Zn2Cr2Ti2O9 (P-3c1)

The starting structure is that of Mn2Zn2Nb2O9 (P3c1), with Mn replaced by Cr, and Nb replaced by Ti.

VASP relaxed the atoms and the lattice in PBE+U, with PBE PAW potentials (O, Ti_pv, Cr_pv, Zn), a 520 eV cutoff, Gaussian smearing of 0.05 eV, U = 3.7 eV on Cr d and 5×5×2 k-points along the computed cell's own vectors. r2SCAN was run once at that geometry, with no U, from the same starting spins. Its potential for Cr has the 3p shell in the core. The spins are collinear and spin–orbit coupling is left out, so no moment has an orbital part. An atom's moment is the part within a sphere round it, so the atoms' moments needn't add up to the cell's. In a test, such moments on V to Ni lay typically 0.2 to 0.4 μB from measured ordered moments. In a test, a search of spin orders like the one below ended with antiparallel spins for three in four known antiferromagnets, and with parallel ones for seven in eight ferromagnets.

Computing times, on virtual CPUs of a shared server
Method | k-points | Work | Runs | Total CPU time
PBE+U (VASP) | 5×5×2 | 1 cell of 30 atoms, relaxed | 6 | 3.9 h
r2SCAN (VASP) | 5×5×2 | 1 cell of 30 atoms, fixed geometry | 1 | 65 min
A total includes any relaxation, mostly from another method's geometry, and further runs for band edges, spin states, other properties or references, whose cells and meshes can differ.

The PBE+U formation energy is against the pure elements, each relaxed by the same method but with no U on Cr. It includes the fitted corrections of Wang et al. (2021) that the Materials Project uses: −0.687 eV for each O and −1.999 eV for each Cr. In a test on known compounds, such values lay typically 0.05 eV per atom from measured enthalpies, and over 0.18 in one case of ten. It doesn't show whether the crystal is stable against other compounds.

The crystal is trigonal (P-3c1). Its 30-atom cell in fractional coordinates:
a, b, c = 5.143, 5.143, 13.801 Å; α, β, γ = 90°, 90°, 120°
O 0.6711 0.6578 0.5832
O 0 0.7196 0.753
O 0.6578 0.9867 0.4228
O 0.3289 0.3422 0.4228
O 0.9867 0.3289 0.5832
O 0.7196 0.7196 0.253
O 0.0133 0.3422 0.9228
O 0.3422 0.0133 0.5832
O 0.3422 0.3289 0.0832
O 0.0133 0.6711 0.4228
O 0.6578 0.6711 0.9228
O 0.6711 0.0133 0.0832
O 0.7196 0 0.753
O 0.2804 0.2804 0.753
O 0.2804 0 0.253
O 0.9867 0.6578 0.0832
O 0 0.2804 0.253
O 0.3289 0.9867 0.9228
Ti 0 0 0.6455
Ti 0 0 0.1455
Ti 0 0 0.8606
Ti 0 0 0.3606
Cr 0.3333 0.6667 0.0092
Cr 0.3333 0.6667 0.5092
Cr 0.6667 0.3333 0.9969
Cr 0.6667 0.3333 0.4969
Zn 0.6667 0.3333 0.7129
Zn 0.3333 0.6667 0.2931
Zn 0.3333 0.6667 0.7931
Zn 0.6667 0.3333 0.2129

Spin moments in μB, in the same order of atoms:
PBE+U: 0.00 0.00 0.00 0.00 0.00 0.00 0.00 0.00 0.00 0.00 0.00 0.00 0.00 0.00 0.00 0.00 0.00 0.00 0.01 0.01 −0.01 −0.01 2.91 2.91 −2.91 −2.91 0.00 0.00 0.00 0.00
r2SCAN: 0.00 0.00 0.00 0.00 0.00 0.00 0.00 0.00 0.00 0.00 0.00 0.00 0.00 0.00 0.00 0.00 0.00 0.00 0.01 0.01 −0.01 −0.01 2.83 2.83 −2.83 −2.83 0.00 0.00 0.00 0.00

Net spin moment of the 30-atom cell: PBE+U gives 0.00 μB, r2SCAN gives 0.00 μB
Formation energy: PBE+U gives −2.611 eV/atom
Volume: PBE+U gives 10.54 Å³ per atom

In PBE+U the state given has antiparallel spins that cancel, and a gap at the computed k-points. Its spins started with sizes of 4 μB on Cr. The crystal was first relaxed from a start with parallel spins, and two other patterns of signs were then tried at that geometry. The lower lay 23 meV per atom of Cr below the first state, so it was relaxed in its turn and is the one given. The first had parallel spins, with a net moment of 12.00 μB for this cell. An order that wasn't tried may lie lower. The relaxation kept the symmetry of the atoms and their starting spins. Any distortions of under 0.02 Å were then averaged out. The crystal started in the space group P3c1 and ended in P-3c1. That change may belong to this one state at 0 K, and need not be seen in a sample.